Relaxed structures: SiO2

The outermost plane of O on both faces of a (001) film of SiO2 was replaced by S, Se or Te. The film has 15 atoms in its cell. They relaxed, at the in-plane lattice that an earlier step gave it.

A (001) film of SiO2, about 9 Å thick, relaxed in PBE (GPAW):
15
Lattice="5.0916 0 0 0 5.0916 0 0 0 21.2008" pbc="T T F"
O 3.686 4.407 6.544
Si 4.03 0.572 7.353
O 0.423 1.202 7.589
O 3.01 1.424 8.302
Si 1.456 1.55 8.814
O 1.265 3.082 9.342
O 1.184 0.54 10.079
Si 1.003 4.089 10.6
O 4.552 3.908 11.122
O 2.009 3.827 11.858
Si 3.542 3.636 12.387
O 3.668 2.082 12.899
O 3.889 4.668 13.612
Si 4.519 1.062 13.848
O 0.684 1.405 14.657

A (001) film of SiO2, about 9 Å thick, with Se for the outermost O, relaxed in PBE (GPAW):
15
Lattice="5.0916 0 0 0 5.0916 0 0 0 21.1276" pbc="T T F"
Se 3.536 4.484 5.596
Si 4.034 0.709 7.134
O 0.446 1.197 7.56
O 3.04 1.362 8.269
Si 1.486 1.515 8.784
O 1.311 3.055 9.303
O 1.222 0.509 10.049
Si 1.034 4.057 10.564
O 4.583 3.87 11.078
O 2.037 3.781 11.824
Si 3.576 3.605 12.344
O 3.73 2.052 12.859
O 3.895 4.646 13.568
Si 4.383 1.058 13.994
Se 0.608 1.556 15.531

A (001) film of SiO2, about 9 Å thick, with Se for the outermost O, relaxed in PBEsol (SIESTA):
15
Lattice="5.0916 0 0 0 5.0916 0 0 0 21.1276" pbc="T T F"
Se 3.476 4.176 6.116
Si 4.053 0.616 7.427
O 0.488 1.189 7.653
O 3.086 1.437 8.48
Si 1.495 1.581 8.887
O 1.298 3.154 9.291
O 1.172 0.608 10.167
Si 0.971 4.12 10.564
O 4.484 3.919 10.961
O 1.938 3.794 11.837
Si 3.511 3.597 12.241
O 3.654 2.006 12.647
O 3.902 4.604 13.475
Si 4.476 1.039 13.701
Se 0.916 1.615 15.012

A (001) film of SiO2, about 9 Å thick, with Te for the outermost O, relaxed in PBE (GPAW):
15
Lattice="5.0916 0 0 0 5.0916 0 0 0 21.1276" pbc="T T F"
Te 3.502 4.305 5.459
Si 4.026 0.749 7.111
O 0.443 1.212 7.553
O 3.03 1.361 8.27
Si 1.478 1.526 8.785
O 1.303 3.065 9.304
O 1.209 0.519 10.049
Si 1.024 4.068 10.564
O 4.573 3.882 11.079
O 2.027 3.789 11.824
Si 3.566 3.614 12.343
O 3.731 2.061 12.857
O 3.88 4.649 13.574
Si 4.342 1.066 14.016
Te 0.786 1.59 15.668
